Relaxed structures: LiUN2

Films of LiUN2 with (001) faces were cut to different thicknesses. Each has the bulk's composition, and bare surfaces. The in-plane lattice was held at the bulk's, and all atoms relaxed.

LiUN2 (I41/amd), spin-polarized, relaxed in r2SCAN (VASP):
{"group": "I4_1/amd", "origin": 2, "cell": {"a": 4.387, "c": 11.089}, "sites": [["Li", "4a", 0, 0.25, 0.875], ["N", "8e", 0, 0.25, 0.1666], ["U", "4b", 0, 0.25, 0.375]]}

The (001) surface of LiUN2 (I41/amd), 8.3 Å film, spin-polarized, relaxed in r2SCAN (VASP):
12
Lattice="4.3866 0 0 0 4.3866 0 0 0 19.4152" pbc="T T F"
N 0 2.193 6.898
U 0 0 6.992
Li 2.193 2.193 7.189
N 2.193 0 7.424
N 0 0 9.232
U 2.193 0 9.708
Li 0 2.193 9.708
N 2.193 2.193 10.183
N 2.193 0 11.992
Li 0 0 12.226
U 2.193 2.193 12.424
N 0 2.193 12.517

The (001) surface of LiUN2 (I41/amd), 11.0 Å film, spin-polarized, relaxed in r2SCAN (VASP):
16
Lattice="4.3866 0 0 0 4.3866 0 0 0 22.1684" pbc="T T F"
U 0 0 6.991
N 0 2.193 7.003
Li 2.193 2.193 7.254
N 2.193 0 7.426
N 0 0 9.175
Li 0 2.193 9.265
U 2.193 0 9.726
N 2.193 2.193 10.116
N 2.193 0 12.053
U 2.193 2.193 12.442
Li 0 0 12.904
N 0 2.193 12.993
N 2.193 2.193 14.743
Li 2.193 0 14.915
N 0 0 15.166
U 0 2.193 15.178

The (001) surface of LiUN2 (I41/amd), 16.5 Å film, spin-polarized, relaxed in PBEsol (our DFT code):
24
Lattice="4.3238 0 0 0 4.3238 0 0 0 27.6748" pbc="T T F"
U 0 0 7.018
N 0 2.162 7.022
Li 2.162 2.162 7.318
N 2.162 0 7.426
N 0 0 9.2
Li 0 2.162 9.312
U 2.162 0 9.73
N 2.162 2.162 10.096
N 2.162 0 12.016
Li 0 0 12.522
U 2.162 2.162 12.453
N 0 2.162 12.934
N 2.162 2.162 14.74
Li 2.162 0 15.152
U 0 2.162 15.222
N 0 0 15.658
N 0 2.162 17.579
U 0 0 17.945
Li 2.162 2.162 18.363
N 2.162 0 18.475
N 0 0 20.249
Li 0 2.162 20.357
U 2.162 0 20.656
N 2.162 2.162 20.653

The (001) surface of LiUN2 (I41/amd), 16.5 Å film, spin-polarized, relaxed in r2SCAN (VASP):
24
Lattice="4.3866 0 0 0 4.3866 0 0 0 27.6748" pbc="T T F"
U 0 0 6.966
N 0 2.193 6.975
Li 2.193 2.193 7.224
N 2.193 0 7.393
N 0 0 9.161
Li 0 2.193 9.256
U 2.193 0 9.697
N 2.193 2.193 10.096
N 2.193 0 11.994
U 2.193 2.193 12.446
Li 0 0 12.482
N 0 2.193 12.937
N 2.193 2.193 14.737
Li 2.193 0 15.193
U 0 2.193 15.229
N 0 0 15.681
N 0 2.193 17.579
U 0 0 17.977
Li 2.193 2.193 18.418
N 2.193 0 18.514
N 0 0 20.282
Li 0 2.193 20.45
U 2.193 0 20.709
N 2.193 2.193 20.699
